Mg2Ga2Se5 (P-3m1)

This crystal was modelled from Mg2Al2Se5 (P-3m1) by replacing Al by Ga.

Method
Structure relaxed by r2SCAN+D3(BJ) in the program VASP. Also run on that structure: the hybrid HSE06+D3(BJ) (VASP).

Computing times, on virtual CPUs of a shared Intel Xeon server
Method | k-points | One run
r2SCAN+D3(BJ) (VASP) | 7×7×2 | not given
TASK (GPAW) | 7×7×2 | 3.1 min on 2 CPUs
r2SCAN+D4 (VASP) | 7×7×2 | not given
HSE06+D3(BJ) (VASP) | 4×4×1 | not given
HSEsol (VASP) | 4×4×1 | not given
One run is the wall time to compute the 9-atom cell from scratch, at fixed geometry with those k-points, plus any analysis of its bands, orbitals and charges, which differs between methods.

For the thermal conductivity, force constants were fitted to randomly displaced supercells, with k-meshes of their own, for the phonons' Boltzmann equation with three-phonon, four-phonon and isotope scattering. The crystal is perfect, ordered and at its 0 K volume, and conduction and scattering by electrons are left out. With r2SCAN or PBEsol, half of about 90 measured crystals came within a fifth and nine in ten within a factor of 2, not counting the softest and most anharmonic, for which no value is given. Where no program gave Born charges under r2SCAN, PBEsol's were used, which in eleven tests changed a value by up to 4%. In about ten layered crystals, r2SCAN with dispersion was typically 40% too high along the layers, and 0.8 to 2.2 times the measured value across them. A learned potential lacks long-range dipole forces, and is typically 10 to 25% from DFT.

Structure
The crystal is trigonal (P-3m1). Its primitive cell in extended XYZ format, in Å:
9
Lattice="3.8716 0 0 -1.9358 3.3529 0 0 0 15.9671" pbc="T T T"
Mg 0 2.235 1.583
Mg 1.936 1.118 14.384
Ga 0 2.235 10.698
Ga 1.936 1.118 5.269
Se 0 0 0
Se 0 2.235 6.349
Se 1.936 1.118 9.618
Se 0 2.235 13.003
Se 1.936 1.118 2.964

Stability
At 0 K, r2SCAN+D3(BJ) finds no imaginary vibration at the zone centre.

Properties
Property | r2SCAN+D3(BJ) | HSE06+D3(BJ)
Band gap (eV) | 0.98 | 1.46
Formation energy (eV/atom) | −1.049 | n/a
Volume per atom (Å³) | 23.03 | n/a
Mean lattice thermal conductivity at 300 K (W/(m K)) | 5.79 | n/a

In r2SCAN+D3(BJ) the gap is direct; the valence edge is mainly Se p; the conduction edge is mainly Ga s and Se s. Local-orbital LDA in the program SIESTA disagrees on the band gap, giving 0.30 eV. Rev-vdW-DF2 in the program VASP disagrees on the band gap, giving 0.34 eV.